Relaxed structures: BaTiS4

Films of BaTiS4 with (001) faces were cut to different thicknesses. Each has the bulk's composition, and bare surfaces. Indices refer to the conventional cell of the ordered crystal (C2/c). The in-plane lattice was held at the bulk's, and all atoms relaxed.

BaTiS4 (C2/c), relaxed in r2SCAN+D3(BJ):
{"group": "C2/c", "cell": {"a": 6.98, "b": 16.703, "c": 5.667, "beta": 95.91}, "sites": [["Ba", "4e", 0, 0.1803, 0.75], ["S", "8f", 0.1266, 0.4422, 0.1695], ["S", "8f", 0.2496, 0.1655, 0.2835], ["Ti", "4e", 0, 0.4147, 0.75]]}

The (001) surface of BaTiS4 (C2/c), 5.6 Å film, relaxed in HSE06:
12
Lattice="7.0276 0 0 -3.5138 8.4154 0 0 0 16.682" pbc="T T F"
S 0.317 8.003 6.039
S 4.813 2.872 6.899
S 1.374 2.684 7.063
S -1.384 7.418 7.083
Ba 2.907 5.339 7.236
Ti 3.195 1.465 7.329
Ba -0.5 3.076 9.446
Ti -0.788 6.951 9.353
S 3.79 0.997 9.599
S 1.033 5.731 9.619
S 4.622 5.543 9.783
S 2.09 0.412 10.643

The (001) surface of BaTiS4 (C2/c), 5.6 Å film, relaxed in PBEsol:
12
Lattice="6.9264 0 0 -3.4632 8.3295 0 0 0 16.682" pbc="T T F"
S 0.406 7.915 6.089
S 4.76 2.859 6.945
S 1.325 2.664 7.066
S -1.351 7.326 7.052
Ba 2.845 5.286 7.228
Ti 3.144 1.436 7.371
Ti -0.773 6.893 9.311
Ba -0.473 3.043 9.454
S 3.723 1.004 9.63
S 1.047 5.665 9.616
S 4.538 5.471 9.737
S 1.966 0.415 10.593

The (001) surface of BaTiS4 (C2/c), 5.6 Å film, relaxed in r2SCAN:
12
Lattice="7.0394 0 0 -3.5197 8.41 0 0 0 16.682" pbc="T T F"
S 0.366 7.979 6.066
S 4.833 2.897 6.901
S 1.376 2.675 7.039
S -1.36 7.367 7.068
Ba 2.882 5.368 7.223
Ti 3.218 1.472 7.329
Ti -0.808 6.938 9.353
Ba -0.472 3.042 9.459
S 3.77 1.043 9.614
S 1.034 5.735 9.643
S 4.617 5.513 9.781
S 2.044 0.431 10.616

The (001) surface of BaTiS4 (C2/c), 5.6 Å film, relaxed in r2SCAN+D3(BJ):
12
Lattice="6.9799 0 0 -3.49 8.3515 0 0 0 16.682" pbc="T T F"
S 0.409 7.907 6.083
S 4.804 2.894 6.906
S 1.352 2.652 7.012
S -1.327 7.289 7.064
Ba 2.837 5.354 7.21
Ti 3.197 1.464 7.324
Ti -0.807 6.888 9.358
Ba -0.446 2.998 9.472
S 3.717 1.062 9.618
S 1.039 5.699 9.67
S 4.566 5.458 9.776
S 1.981 0.445 10.599

The (001) surface of BaTiS4 (C2/c), 8.3 Å film, relaxed in HSE06:
18
Lattice="7.0276 0 0 -3.5138 8.4154 0 0 0 19.4613" pbc="T T F"
S 0.207 7.806 6.035
S 4.85 2.849 6.842
S 1.39 2.694 6.979
Ti 3.192 1.443 7.082
Ba 2.978 5.296 7.133
S -1.355 7.341 7.329
S 3.785 0.877 9.355
S 1.079 5.621 9.565
Ba -0.692 3.026 9.731
Ti -0.692 6.962 9.731
S 4.564 5.621 9.897
S 1.859 0.877 10.107
S -0.029 7.341 12.133
Ba 2.665 5.296 12.329
Ti 2.451 1.443 12.379
S 4.253 2.694 12.483
S 0.794 2.849 12.619
S -1.591 7.806 13.426

The (001) surface of BaTiS4 (C2/c), 8.3 Å film, relaxed in PBEsol:
18
Lattice="6.9264 0 0 -3.4632 8.3295 0 0 0 19.4613" pbc="T T F"
S 0.212 7.759 6.05
S 4.756 2.852 6.894
S 1.295 2.698 7.052
Ti 3.105 1.433 7.154
Ba 2.89 5.261 7.158
S -1.337 7.236 7.351
S 3.761 0.839 9.379
S 1.095 5.524 9.604
Ba -0.682 2.981 9.731
Ti -0.682 6.864 9.731
S 4.467 5.524 9.857
S 1.801 0.839 10.082
S -0.028 7.236 12.111
Ti 2.457 1.433 12.307
Ba 2.672 5.261 12.304
S 4.268 2.698 12.409
S 0.806 2.852 12.567
S -1.576 7.759 13.411

The (001) surface of BaTiS4 (C2/c), 8.3 Å film, relaxed in r2SCAN:
18
Lattice="7.0394 0 0 -3.5197 8.41 0 0 0 19.4613" pbc="T T F"
S 0.24 7.802 6.035
S 4.863 2.884 6.823
S 1.385 2.683 6.978
Ti 3.218 1.454 7.079
Ba 2.946 5.33 7.112
S -1.325 7.271 7.312
S 3.795 0.886 9.354
S 1.094 5.607 9.588
Ba -0.693 3.011 9.731
Ti -0.693 6.947 9.731
S 4.559 5.607 9.874
S 1.858 0.886 10.107
S -0.062 7.271 12.15
Ba 2.707 5.33 12.35
Ti 2.435 1.454 12.382
S 4.268 2.683 12.483
S 0.79 2.884 12.638
S -1.626 7.802 13.426

The (001) surface of BaTiS4 (C2/c), 8.3 Å film, relaxed in r2SCAN+D3(BJ):
18
Lattice="6.9799 0 0 -3.49 8.3515 0 0 0 19.4613" pbc="T T F"
S 0.28 7.736 6.049
S 4.827 2.885 6.822
S 1.356 2.657 6.982
Ti 3.197 1.444 7.084
Ba 2.892 5.318 7.098
S -1.297 7.202 7.309
S 3.772 0.885 9.358
S 1.1 5.561 9.606
Ba -0.687 2.984 9.731
Ti -0.687 6.895 9.731
S 4.505 5.561 9.855
S 1.833 0.885 10.103
S -0.078 7.202 12.152
Ti 2.408 1.444 12.377
Ba 2.713 5.318 12.363
S 4.25 2.657 12.479
S 0.778 2.885 12.639
S -1.655 7.736 13.413

The (001) surface of BaTiS4 (C2/c), 11.1 Å film, relaxed in HSE06:
24
Lattice="7.0276 0 0 -3.5138 8.4154 0 0 0 22.2405" pbc="T T F"
S 0.216 7.98 5.957
S 4.862 2.936 6.778
S 1.406 2.802 6.969
Ti 3.207 1.548 7.115
Ba 3.022 5.399 7.135
S -1.357 7.462 7.218
S 3.83 0.984 9.377
Ba -0.577 3.111 9.54
S 1.119 5.72 9.532
Ti -0.67 7.052 9.548
S 4.632 5.694 9.844
S 1.948 0.988 10.224
S -0.095 7.428 12.016
S 4.248 2.721 12.397
Ti 2.523 1.364 12.693
S 0.733 2.696 12.708
Ba 2.43 5.304 12.701
S -1.977 7.431 12.864
S 3.21 0.953 15.023
Ba -1.169 3.016 15.105
Ti -1.354 6.868 15.126
S 0.447 5.614 15.272
S 4.018 5.479 15.462
S 1.637 0.435 16.283

The (001) surface of BaTiS4 (C2/c), 11.1 Å film, relaxed in r2SCAN:
24
Lattice="7.0394 0 0 -3.5197 8.41 0 0 0 22.2405" pbc="T T F"
S 0.247 7.958 5.957
S 4.877 2.968 6.762
S 1.405 2.782 6.962
Ti 3.235 1.552 7.104
Ba 2.99 5.424 7.116
S -1.335 7.395 7.199
S 3.848 0.983 9.366
S 1.119 5.697 9.546
Ti -0.681 7.038 9.542
Ba -0.593 3.088 9.56
S 4.615 5.686 9.849
S 1.959 1.004 10.217
S -0.103 7.406 12.024
S 4.281 2.724 12.392
Ti 2.537 1.372 12.698
S 0.737 2.713 12.694
Ba 2.449 5.322 12.681
S -1.992 7.427 12.875
S 3.191 1.015 15.042
Ba -1.134 2.986 15.124
Ti -1.379 6.858 15.137
S 0.451 5.628 15.278
S 4.018 5.442 15.479
S 1.609 0.451 16.283

The (001) surface of BaTiS4 (C2/c), 11.1 Å film, relaxed in r2SCAN+D3(BJ):
24
Lattice="6.9799 0 0 -3.49 8.3515 0 0 0 22.2405" pbc="T T F"
S 0.297 7.872 5.987
S 4.848 2.962 6.77
S 1.382 2.745 6.972
Ti 3.222 1.533 7.112
Ba 2.939 5.401 7.116
S -1.306 7.318 7.206
S 3.83 0.971 9.373
Ba -0.597 3.052 9.582
S 1.119 5.64 9.569
Ti -0.677 6.98 9.553
S 4.555 5.641 9.863
S 1.94 1 10.215
S -0.099 7.352 12.026
S 4.265 2.711 12.378
Ti 2.517 1.372 12.687
S 0.722 2.712 12.671
Ba 2.437 5.299 12.658
S -1.99 7.381 12.868
S 3.146 1.033 15.035
Ba -1.099 2.95 15.125
Ti -1.381 6.819 15.128
S 0.458 5.606 15.268
S 3.972 5.39 15.47
S 1.543 0.479 16.253

The (001) surface of BaTiS4 (C2/c), 13.9 Å film, relaxed in HSE06:
30
Lattice="7.0276 0 0 -3.5138 8.4154 0 0 0 25.0198" pbc="T T F"
S 0.194 7.87 5.95
S 4.863 2.856 6.781
S 1.401 2.723 6.949
Ti 3.198 1.468 7.069
Ba 3.017 5.316 7.113
S -1.376 7.383 7.227
S 3.798 0.904 9.337
S 1.094 5.641 9.493
Ba -0.617 3.043 9.601
Ti -0.689 6.975 9.57
S 4.599 5.632 9.863
S 1.899 0.902 10.152
S -0.064 7.394 12.014
S 4.299 2.723 12.359
Ti 2.545 1.369 12.51
Ba 2.545 5.307 12.51
S 0.791 2.723 12.661
S -1.874 7.394 13.006
S 3.191 0.902 14.868
S 0.491 5.632 15.156
Ba 5.707 3.043 15.419
Ti -1.249 6.975 15.45
S 3.996 5.641 15.527
S 1.291 0.904 15.682
S -0.562 7.383 17.793
Ba 2.073 5.316 17.906
Ti 1.892 1.468 17.951
S 3.689 2.723 18.071
S 0.227 2.856 18.239
S -2.131 7.87 19.07

The (001) surface of BaTiS4 (C2/c), 13.9 Å film, relaxed in PBEsol:
30
Lattice="6.9264 0 0 -3.4632 8.3295 0 0 0 25.0198" pbc="T T F"
S 0.192 7.803 6.008
S 4.794 2.847 6.881
S 1.326 2.73 7.058
Ti 3.122 1.455 7.168
Ba 2.962 5.273 7.195
S -1.386 7.312 7.284
S 3.756 0.888 9.404
S 1.097 5.542 9.552
Ti -0.682 6.887 9.593
Ba -0.626 3 9.672
S 4.498 5.55 9.922
S 1.834 0.876 10.189
S -0.05 7.311 12.007
S 4.265 2.725 12.351
Ti 2.508 1.361 12.51
Ba 2.508 5.267 12.51
S 0.751 2.725 12.669
S -1.86 7.311 13.013
S 3.182 0.876 14.831
S 0.518 5.55 15.097
Ba 5.642 3 15.348
Ti -1.228 6.887 15.427
S 3.92 5.542 15.467
S 1.26 0.888 15.616
S -0.524 7.312 17.736
Ba 2.054 5.273 17.825
Ti 1.895 1.455 17.851
S 3.69 2.73 17.962
S 0.222 2.847 18.138
S -2.102 7.803 19.012

The (001) surface of BaTiS4 (C2/c), 13.9 Å film, relaxed in r2SCAN:
30
Lattice="7.0394 0 0 -3.5197 8.41 0 0 0 25.0198" pbc="T T F"
S 0.222 7.854 5.942
S 4.871 2.89 6.756
S 1.392 2.709 6.931
Ti 3.217 1.476 7.05
Ba 2.982 5.345 7.085
S -1.358 7.325 7.2
S 3.802 0.915 9.321
S 1.092 5.617 9.495
Ba -0.638 3.024 9.604
Ti -0.698 6.964 9.555
S 4.584 5.628 9.852
S 1.898 0.92 10.144
S -0.065 7.377 12.01
S 4.315 2.732 12.343
Ti 2.549 1.374 12.51
Ba 2.549 5.328 12.51
S 0.783 2.732 12.677
S -1.877 7.377 13.01
S 3.2 0.92 14.876
S 0.515 5.628 15.168
Ba 5.736 3.024 15.416
S 4.007 5.617 15.525
Ti -1.243 6.964 15.465
S 1.296 0.915 15.699
S -0.583 7.325 17.82
Ba 2.116 5.345 17.935
Ti 1.881 1.476 17.97
S 3.707 2.709 18.089
S 0.227 2.89 18.263
S -2.163 7.854 19.078

The (001) surface of BaTiS4 (C2/c), 13.9 Å film, relaxed in r2SCAN+D3(BJ):
30
Lattice="6.9799 0 0 -3.49 8.3515 0 0 0 25.0198" pbc="T T F"
S 0.281 7.777 5.977
S 4.848 2.891 6.773
S 1.375 2.679 6.946
Ti 3.209 1.464 7.064
Ba 2.938 5.33 7.088
S -1.321 7.257 7.211
S 3.782 0.916 9.336
S 1.098 5.564 9.522
Ba -0.636 2.994 9.631
Ti -0.686 6.912 9.569
S 4.534 5.588 9.864
S 1.877 0.917 10.151
S -0.055 7.328 12.016
S 4.292 2.725 12.335
Ti 2.528 1.372 12.51
Ba 2.528 5.307 12.51
S 0.764 2.725 12.685
S -1.87 7.328 13.004
S 3.178 0.917 14.868
S 0.521 5.588 15.156
Ba 5.691 2.994 15.389
S 3.957 5.564 15.497
Ti -1.239 6.912 15.451
S 1.273 0.916 15.684
S -0.604 7.257 17.809
Ba 2.117 5.33 17.931
Ti 1.847 1.464 17.956
S 3.68 2.679 18.074
S 0.207 2.891 18.247
S -2.206 7.777 19.042
